Relaxed structures: Si3C2Ge

One point defect at a time was put into Si3C2Ge: C vacancy (site 2 of 3); Si vacancy (site 3 of 4); Si-on-Ge antisite. The perfect cell has 24 atoms. Its lattice was held, and the atoms relaxed.

Si3C2Ge (Pmm2), relaxed in PBE (GPAW):
{"group": "Pmm2", "cell": {"a": 3.128, "b": 10.606, "c": 4.838}, "sites": [["C", "1b", 0, 0.5, 0.995], ["C", "1c", 0.5, 0, 0.4874], ["C", "2g", 0, 0.1411, 0.9888], ["Ge", "2h", 0.5, 0.3194, 0.4814], ["Si", "1a", 0, 0, 0.7242], ["Si", "1d", 0.5, 0.5, 0.2089], ["Si", "2g", 0, 0.3211, 0.8531], ["Si", "2h", 0.5, 0.1336, 0.219]]}

A neutral C vacancy (site 2 of 3) in Si3C2Ge (Pmm2), 24-atom cell, relaxed in PBE (GPAW):
{"group": "Amm2", "cell": {"a": 10.606, "b": 6.257, "c": 9.676}, "sites": [["C", "2a", 0, 0, 0.5039], ["C", "4e", 0.5, 0.2458, 0.7503], ["C", "8f", 0.146, 0.2431, 0.756], ["Ge", "4c", 0.3052, 0, 0.0198], ["Ge", "4c", 0.3194, 0, 0.4999], ["Si", "2b", 0.5, 0, 0.145], ["Si", "2b", 0.5, 0, 0.6377], ["Si", "4c", 0.1118, 0, 0.1581], ["Si", "4c", 0.1353, 0, 0.6351], ["Si", "4d", 0, 0.2339, 0.8821], ["Si", "8f", 0.323, 0.2323, 0.8231]]}

A neutral Si vacancy (site 3 of 4) in Si3C2Ge (Pmm2), 24-atom cell, relaxed in PBE (GPAW):
23
Lattice="-3.1285 0 -4.838 3.1285 0 -4.838 0 -10.6055 0" pbc="T T T"
Ge -1.451 -7.166 -7.375
Ge 1.451 -7.166 -7.375
Ge -1.262 -3.37 -7.252
Ge 1.262 -3.37 -7.252
Si 0 0 -6.143
Si 0 -7.295 -5.484
C 0 -9.091 -4.842
C 0 -1.301 -4.81
C 0 -5.666 -4.679
Si -1.578 -5.225 -3.863
Si 1.578 -5.225 -3.863
Si -1.576 -9.192 -3.76
Si 1.576 -9.192 -3.76
Si -1.552 -1.444 -3.813
Si 1.552 -1.444 -3.813
C -1.587 -10.598 -2.471
C 1.587 -10.598 -2.471
Si 0 -0.011 -1.363
Si 0 -3.402 -0.905
Si 0 -7.18 -0.833
C 0 -9.08 -0.075
C 0 -5.322 -0.093
C 0 -1.526 -0.093

A neutral Si-on-Ge antisite in Si3C2Ge (Pmm2), 24-atom cell, relaxed in PBE (GPAW):
24
Lattice="-3.1285 0 -4.838 3.1285 0 -4.838 0 -10.6055 0" pbc="T T T"
Si 0.009 -0.007 -6.171
Si 0.101 -3.403 -5.579
Si 0.123 -7.195 -5.536
C 0.018 -9.118 -4.892
C 0.03 -5.278 -4.861
C 3.099 -5.278 -4.861
C 0.014 -1.509 -4.892
Si -1.564 -5.253 -3.87
Si -1.564 -9.205 -3.809
Si 1.564 -5.308 -3.774
Si -1.564 -1.449 -3.786
Si 1.564 -1.426 -3.756
Si 1.564 -9.179 -3.747
Ge -1.564 -7.203 -2.603
Si -1.564 -3.391 -2.55
Ge 1.564 -3.385 -2.457
C -1.564 -0.011 -2.496
C 1.564 -0.005 -2.464
Ge 1.564 -7.218 -2.422
Si -0.009 -0.007 -1.333
Si -0.123 -7.195 -0.698
Si -0.101 -3.403 -0.741
C -0.018 -9.118 -0.054
C -0.014 -1.509 -0.054
